Computed properties of Pb2Sn4TeSSe4 (Cmmm)

This crystal was modelled from PbSn2SSe2 (Fmm2) by replacing 50% of the S by Te in an ordered pattern.

How was it computed?
The geometry is from PBEsol (VASP, 450 eV cutoff) under symmetry constraints. Values from the machine-learned potential MACE-MPA-0 and r2SCAN (VASP) follow a separate relaxation.

Computing times, on virtual CPUs of a shared Intel Xeon server
Method | k-points | One run
PBEsol (VASP) | 5×5×5 | 3.3 min on 2 CPUs
r2SCAN (VASP) | 5×5×5 | 3.2 min on 4 CPUs
HSE06 (VASP) | 3×3×3 | 5.3 min on 16 CPUs
HSEsol (VASP) | 3×3×3 | 4.7 min on 16 CPUs
MACE-MPA-0 | n/a | under 1 s on 1 CPU
One run is the wall time to compute the 12-atom cell from scratch, at fixed geometry with those k-points, plus any analysis of its bands, orbitals and charges, which differs between methods.

A machine-learned potential finds that this structure, once disturbed, distorts and gains at least 6 meV per atom. The formation energy's elemental references include the S8 molecule.

Where are the atoms?
data_Pb2Sn4TeSSe4
_symmetry_space_group_name_H-M 'Cmmm'
_symmetry_Int_Tables_number 65
_cell_length_a 6.051
_cell_length_b 18.088
_cell_length_c 6.052
_cell_angle_alpha 90
_cell_angle_beta 90
_cell_angle_gamma 90
loop_
_atom_site_label
_atom_site_fract_x
_atom_site_fract_y
_atom_site_fract_z
Te1 0 0 0
S1 0 0.5 0.5
Se1 0 0.3329 0
Se2 0 0.1705 0.5
Sn1 0 0.3383 0.5
Sn2 0 0.1729 0
Pb1 0 0.5 0
Pb2 0 0 0.5

What does the calculation predict?
Property | PBEsol | MACE-MPA-0 | r2SCAN
Formation energy (eV/atom) | −0.416 | −0.425 | n/a
Volume per atom (Å³) | 27.60 | 29.10 | 28.62
Bulk modulus (GPa) | 53 | n/a | n/a
Shear modulus (GPa) | 28 | n/a | n/a

It has no band gap in PBEsol. GAM in the program VASP disagrees on the volume per atom, giving 31.71 Å³.

What is known of its stability?
The polar vibrations of monochalcogenides of Ge, Sn or Pb are sensitive to the pseudopotential, the basis and, with a narrow gap or none, the k-mesh. Under one functional, two programs can differ on them by tens of cm⁻¹, and even on whether the cell is stable, so a difference between methods needn't come from the functional. At 0 K, r2SCAN finds a vibration that is very soft or unstable.